Relaxed structures: MgRhNiIn

In MgRhNiIn, every Mg atom was replaced by Li, Cd or Hg. Each began in the structure of MgRhNiIn, and the atoms and the lattice relaxed within its symmetry.

MgRhNiIn (F-43m), relaxed in rVV10 (VASP):
{"group": "F-43m", "cell": {"a": 6.32}, "sites": [["In", "4b", 0, 0, 0.5], ["Mg", "4a", 0, 0, 0], ["Ni", "4c", 0.25, 0.25, 0.25], ["Rh", "4d", 0.25, 0.25, 0.75]]}

MgRhNiIn (F-43m), relaxed in MS-B86bl (VASP):
{"group": "F-43m", "cell": {"a": 6.236}, "sites": [["In", "4b", 0, 0, 0.5], ["Mg", "4a", 0, 0, 0], ["Ni", "4c", 0.25, 0.25, 0.25], ["Rh", "4d", 0.25, 0.25, 0.75]]}

MgRhNiIn (F-43m), relaxed in WC (SIESTA):
{"group": "F-43m", "cell": {"a": 6.234}, "sites": [["In", "4b", 0, 0, 0.5], ["Mg", "4a", 0, 0, 0], ["Ni", "4c", 0.25, 0.25, 0.25], ["Rh", "4d", 0.25, 0.25, 0.75]]}

LiRhNiIn (F-43m), relaxed in PBEsol (our DFT code):
{"group": "F-43m", "cell": {"a": 6.045}, "sites": [["In", "4b", 0, 0, 0.5], ["Li", "4a", 0, 0, 0], ["Ni", "4c", 0.25, 0.25, 0.25], ["Rh", "4d", 0.25, 0.25, 0.75]]}

LiRhNiIn (F-43m), relaxed in MS-B86bl (VASP):
{"group": "F-43m", "cell": {"a": 6.084}, "sites": [["In", "4b", 0, 0, 0.5], ["Li", "4a", 0, 0, 0], ["Ni", "4c", 0.25, 0.25, 0.25], ["Rh", "4d", 0.25, 0.25, 0.75]]}

LiRhNiIn (F-43m), relaxed in r2SCAN+rVV10 (our DFT code):
{"group": "F-43m", "cell": {"a": 6.05}, "sites": [["In", "4b", 0, 0, 0.5], ["Li", "4a", 0, 0, 0], ["Ni", "4c", 0.25, 0.25, 0.25], ["Rh", "4d", 0.25, 0.25, 0.75]]}

LiRhNiIn (F-43m), relaxed in HSE06 (our DFT code):
{"group": "F-43m", "cell": {"a": 6.068}, "sites": [["In", "4b", 0, 0, 0.5], ["Li", "4a", 0, 0, 0], ["Ni", "4c", 0.25, 0.25, 0.25], ["Rh", "4d", 0.25, 0.25, 0.75]]}

CdRhNiIn (F-43m), relaxed in PBEsol (our DFT code):
{"group": "F-43m", "cell": {"a": 6.273}, "sites": [["Cd", "4a", 0, 0, 0], ["In", "4b", 0, 0, 0.5], ["Ni", "4c", 0.25, 0.25, 0.25], ["Rh", "4d", 0.25, 0.25, 0.75]]}

CdRhNiIn (F-43m), relaxed in MS-B86bl (VASP):
{"group": "F-43m", "cell": {"a": 6.32}, "sites": [["Cd", "4a", 0, 0, 0], ["In", "4b", 0, 0, 0.5], ["Ni", "4c", 0.25, 0.25, 0.25], ["Rh", "4d", 0.25, 0.25, 0.75]]}

CdRhNiIn (F-43m), relaxed in r2SCAN+rVV10 (our DFT code):
{"group": "F-43m", "cell": {"a": 6.28}, "sites": [["Cd", "4a", 0, 0, 0], ["In", "4b", 0, 0, 0.5], ["Ni", "4c", 0.25, 0.25, 0.25], ["Rh", "4d", 0.25, 0.25, 0.75]]}

CdRhNiIn (F-43m), relaxed in HSE06 (our DFT code):
{"group": "F-43m", "cell": {"a": 6.309}, "sites": [["Cd", "4a", 0, 0, 0], ["In", "4b", 0, 0, 0.5], ["Ni", "4c", 0.25, 0.25, 0.25], ["Rh", "4d", 0.25, 0.25, 0.75]]}

HgRhNiIn (F-43m), relaxed in PBEsol (our DFT code):
{"group": "F-43m", "cell": {"a": 6.303}, "sites": [["Hg", "4a", 0, 0, 0], ["In", "4b", 0, 0, 0.5], ["Ni", "4c", 0.25, 0.25, 0.25], ["Rh", "4d", 0.25, 0.25, 0.75]]}

HgRhNiIn (F-43m), relaxed in rVV10 (VASP):
{"group": "F-43m", "cell": {"a": 6.476}, "sites": [["Hg", "4a", 0, 0, 0], ["In", "4b", 0, 0, 0.5], ["Ni", "4c", 0.25, 0.25, 0.25], ["Rh", "4d", 0.25, 0.25, 0.75]]}

HgRhNiIn (F-43m), relaxed in MS-B86bl (VASP):
{"group": "F-43m", "cell": {"a": 6.343}, "sites": [["Hg", "4a", 0, 0, 0], ["In", "4b", 0, 0, 0.5], ["Ni", "4c", 0.25, 0.25, 0.25], ["Rh", "4d", 0.25, 0.25, 0.75]]}

HgRhNiIn (F-43m), relaxed in r2SCAN+rVV10 (our DFT code):
{"group": "F-43m", "cell": {"a": 6.311}, "sites": [["Hg", "4a", 0, 0, 0], ["In", "4b", 0, 0, 0.5], ["Ni", "4c", 0.25, 0.25, 0.25], ["Rh", "4d", 0.25, 0.25, 0.75]]}

HgRhNiIn (F-43m), relaxed in HSE06 (our DFT code):
{"group": "F-43m", "cell": {"a": 6.335}, "sites": [["Hg", "4a", 0, 0, 0], ["In", "4b", 0, 0, 0.5], ["Ni", "4c", 0.25, 0.25, 0.25], ["Rh", "4d", 0.25, 0.25, 0.75]]}

HgRhNiIn (F-43m), relaxed in WC (SIESTA):
{"group": "F-43m", "cell": {"a": 6.331}, "sites": [["Hg", "4a", 0, 0, 0], ["In", "4b", 0, 0, 0.5], ["Ni", "4c", 0.25, 0.25, 0.25], ["Rh", "4d", 0.25, 0.25, 0.75]]}

HgRhNiIn (F-43m), held on the lattice of MgRhNiIn, spin-polarized, relaxed in r2SCAN (our DFT code):
{"group": "F-43m", "cell": {"a": 6.219}, "sites": [["Hg", "4a", 0, 0, 0], ["In", "4b", 0, 0, 0.5], ["Ni", "4c", 0.25, 0.25, 0.25], ["Rh", "4d", 0.25, 0.25, 0.75]]}

HgRhNiIn (F-43m), held on the lattice of MgRhNiIn, spin-polarized, relaxed in PBEsol (our DFT code):
{"group": "F-43m", "cell": {"a": 6.196}, "sites": [["Hg", "4a", 0, 0, 0], ["In", "4b", 0, 0, 0.5], ["Ni", "4c", 0.25, 0.25, 0.25], ["Rh", "4d", 0.25, 0.25, 0.75]]}

HgRhNiIn (F-43m), held on the lattice of MgRhNiIn, spin-polarized, relaxed in MS-B86bl (VASP):
{"group": "F-43m", "cell": {"a": 6.236}, "sites": [["Hg", "4a", 0, 0, 0], ["In", "4b", 0, 0, 0.5], ["Ni", "4c", 0.25, 0.25, 0.25], ["Rh", "4d", 0.25, 0.25, 0.75]]}

HgRhNiIn (F-43m), held on the lattice of MgRhNiIn, spin-polarized, relaxed in r2SCAN+rVV10 (our DFT code):
{"group": "F-43m", "cell": {"a": 6.196}, "sites": [["Hg", "4a", 0, 0, 0], ["In", "4b", 0, 0, 0.5], ["Ni", "4c", 0.25, 0.25, 0.25], ["Rh", "4d", 0.25, 0.25, 0.75]]}

HgRhNiIn (F-43m), held on the lattice of MgRhNiIn, spin-polarized, relaxed in HSE06 (our DFT code):
{"group": "F-43m", "cell": {"a": 6.213}, "sites": [["Hg", "4a", 0, 0, 0], ["In", "4b", 0, 0, 0.5], ["Ni", "4c", 0.25, 0.25, 0.25], ["Rh", "4d", 0.25, 0.25, 0.75]]}
